Au2In2SnSb (Pmm2)

The starting structure is that of AuIn2 (Fm-3m), with 1/4 of the In replaced by Sb and 1/4 of the In replaced by Sn in one ordered arrangement.

Method
The geometry is from PBEsol (VASP, 450 eV cutoff) under symmetry constraints. Values from the machine-learned potential MACE-MPA-0 and r2SCAN (VASP) follow a separate relaxation.

Computing times, on virtual CPUs of a shared server
Method | k-points | One run
PBEsol (VASP) | 7×7×3 | 4.3 min on 2 CPUs
r2SCAN (VASP) | 7×7×3 | 4.9 min on 8 CPUs
MACE-MPA-0 | n/a | under 1 s on 1 CPU
One run is the wall time to compute the 12-atom cell from scratch, at fixed geometry with those k-points, plus any analysis of its bands, orbitals and charges, which differs between methods.

The density of states is a broadened average over interpolated bands, and can be 20% or more from the value at the Fermi level itself.

Structure
Orthorhombic, Pmm2 (No. 25), with a = 4.692 Å, b = 4.734 Å, c = 13.134 Å
In 1c (1/2, 0, 0.3785), 1b (0, 1/2, 0.6257), 1c (1/2, 0, 0.6248), 1b (0, 1/2, 0.1229)
Sn 1c (1/2, 0, 0.8703), 1b (0, 1/2, 0.8723)
Sb 1c (1/2, 0, 0.1281), 1b (0, 1/2, 0.3781)
Au 1a (0, 0, 0.9959), 1d (1/2, 1/2, 0.2529), 1a (0, 0, 0.5048), 1d (1/2, 1/2, 0.7457)

Properties
Formation energy (eV/atom): PBEsol gives −0.150, MACE-MPA-0 gives −0.156
Volume per atom (Å³): PBEsol gives 24.31, MACE-MPA-0 gives 25.87, r2SCAN gives 24.81
Bulk modulus (GPa): MACE-MPA-0 gives 60
Density of states within 0.4 eV of E_F (states/eV per atom): PBEsol gives 0.39, r2SCAN gives 0.36

It has no band gap in PBEsol.

Stability
At 0 K, MACE-MPA-0 finds no imaginary vibration in a supercell of 48 atoms.